Relaxed structures: VO2

The amount of W in VO2 was varied, by putting it in place of one V atom in cells of 24 and 12 atoms. In each cell the atoms and the lattice relaxed.

W substituting for V in VO2 (P42/mnm), 12.5% W, spin-polarized, relaxed in r2SCAN (VASP):
{"group": "Immm", "cell": {"a": 6.442, "b": 6.521, "c": 11.527}, "sites": [["O", "4e", 0.2005, 0, 0], ["O", "4f", 0.1986, 0, 0.5], ["O", "8l", 0, 0.2974, 0.3727], ["O", "8l", 0, 0.3032, 0.1229], ["O", "8m", 0.2026, 0, 0.2492], ["V", "2b", 0, 0.5, 0.5], ["V", "4i", 0, 0, 0.1254], ["V", "4i", 0, 0, 0.3679], ["V", "4j", 0, 0.5, 0.2621], ["W", "2d", 0, 0.5, 0]]}

W substituting for V in VO2 (P42/mnm), 12.5% W, spin-polarized, relaxed in PBEsol (VASP):
{"group": "Immm", "cell": {"a": 6.43, "b": 6.499, "c": 11.401}, "sites": [["O", "4e", 0.1989, 0, 0], ["O", "4f", 0.1974, 0, 0.5], ["O", "8l", 0, 0.2975, 0.3751], ["O", "8l", 0, 0.2998, 0.1238], ["O", "8m", 0.204, 0, 0.2505], ["V", "2b", 0, 0.5, 0.5], ["V", "4i", 0, 0, 0.1262], ["V", "4i", 0, 0, 0.3679], ["V", "4j", 0, 0.5, 0.2606], ["W", "2d", 0, 0.5, 0]]}

W substituting for V in VO2 (P42/mnm), 25% W, spin-polarized, relaxed in r2SCAN (VASP):
{"group": "Immm", "cell": {"a": 5.851, "b": 6.467, "c": 6.583}, "sites": [["O", "4g", 0, 0.2052, 0], ["O", "4h", 0, 0.3011, 0.5], ["O", "8m", 0.2396, 0, 0.3001], ["V", "2d", 0, 0.5, 0], ["V", "4e", 0.2376, 0, 0], ["W", "2c", 0, 0, 0.5]]}

W substituting for V in VO2 (P42/mnm), 25% W, spin-polarized, relaxed in PBEsol (VASP):
{"group": "Immm", "cell": {"a": 5.723, "b": 6.471, "c": 6.574}, "sites": [["O", "4g", 0, 0.2054, 0], ["O", "4h", 0, 0.3011, 0.5], ["O", "8m", 0.2461, 0, 0.2964], ["V", "2d", 0, 0.5, 0], ["V", "4e", 0.2378, 0, 0], ["W", "2c", 0, 0, 0.5]]}
